Relaxed structures: Hf5C4N

Biaxial strain was applied to Hf5C4N in the (0001) plane. Positive strain is tensile. Indices refer to the conventional cell of the ordered crystal (R-3m). On the cubic axes of the simpler crystal in which C and N aren't told apart, (0001) is of the type {111}. The atoms and the rest of the lattice relaxed, so that the only stress is the imposed one.

Hf5C4N (R-3m), +1.2% biaxial strain in the (0001) plane, relaxed in r2SCAN (VASP):
{"group": "R-3m", "cell": {"a": 3.303, "c": 39.67}, "sites": [["C", "6c", 0, 0, 0.1017], ["C", "6c", 0, 0, 0.2995], ["Hf", "3a", 0, 0, 0], ["Hf", "6c", 0, 0, 0.201], ["Hf", "6c", 0, 0, 0.3994], ["N", "3b", 0, 0, 0.5]]}

Hf5C4N (R-3m), +1.2% biaxial strain in the (0001) plane, relaxed in PBEsol (VASP):
{"group": "R-3m", "cell": {"a": 3.285, "c": 39.395}, "sites": [["C", "6c", 0, 0, 0.1015], ["C", "6c", 0, 0, 0.2996], ["Hf", "3a", 0, 0, 0], ["Hf", "6c", 0, 0, 0.2007], ["Hf", "6c", 0, 0, 0.3996], ["N", "3b", 0, 0, 0.5]]}

Hf5C4N (R-3m), +2.4% biaxial strain in the (0001) plane, relaxed in r2SCAN (VASP):
{"group": "R-3m", "cell": {"a": 3.342, "c": 39.444}, "sites": [["C", "6c", 0, 0, 0.1018], ["C", "6c", 0, 0, 0.2995], ["Hf", "3a", 0, 0, 0], ["Hf", "6c", 0, 0, 0.201], ["Hf", "6c", 0, 0, 0.3993], ["N", "3b", 0, 0, 0.5]]}

Hf5C4N (R-3m), +2.4% biaxial strain in the (0001) plane, relaxed in PBEsol (VASP):
{"group": "R-3m", "cell": {"a": 3.324, "c": 39.144}, "sites": [["C", "6c", 0, 0, 0.1016], ["C", "6c", 0, 0, 0.2996], ["Hf", "3a", 0, 0, 0], ["Hf", "6c", 0, 0, 0.2008], ["Hf", "6c", 0, 0, 0.3995], ["N", "3b", 0, 0, 0.5]]}

Hf5C4N (R-3m), +3.6% biaxial strain in the (0001) plane, relaxed in r2SCAN (VASP):
{"group": "R-3m", "cell": {"a": 3.382, "c": 39.221}, "sites": [["C", "6c", 0, 0, 0.1019], ["C", "6c", 0, 0, 0.2994], ["Hf", "3a", 0, 0, 0], ["Hf", "6c", 0, 0, 0.2011], ["Hf", "6c", 0, 0, 0.3993], ["N", "3b", 0, 0, 0.5]]}

Hf5C4N (R-3m), +3.6% biaxial strain in the (0001) plane, relaxed in PBEsol (VASP):
{"group": "R-3m", "cell": {"a": 3.363, "c": 38.895}, "sites": [["C", "6c", 0, 0, 0.1017], ["C", "6c", 0, 0, 0.2995], ["Hf", "3a", 0, 0, 0], ["Hf", "6c", 0, 0, 0.2008], ["Hf", "6c", 0, 0, 0.3995], ["N", "3b", 0, 0, 0.5]]}

Hf5C4N (R-3m), +3.6% biaxial strain in the (0001) plane, other dimensions held, relaxed in r2SCAN (VASP):
{"group": "R-3m", "cell": {"a": 3.382, "c": 39.907}, "sites": [["C", "6c", 0, 0, 0.1019], ["C", "6c", 0, 0, 0.2995], ["Hf", "3a", 0, 0, 0], ["Hf", "6c", 0, 0, 0.2012], ["Hf", "6c", 0, 0, 0.3992], ["N", "3b", 0, 0, 0.5]]}

Hf5C4N (R-3m), +3.6% biaxial strain in the (0001) plane, other dimensions held, relaxed in PBEsol (VASP):
{"group": "R-3m", "cell": {"a": 3.363, "c": 39.651}, "sites": [["C", "6c", 0, 0, 0.1017], ["C", "6c", 0, 0, 0.2995], ["Hf", "3a", 0, 0, 0], ["Hf", "6c", 0, 0, 0.201], ["Hf", "6c", 0, 0, 0.3994], ["N", "3b", 0, 0, 0.5]]}
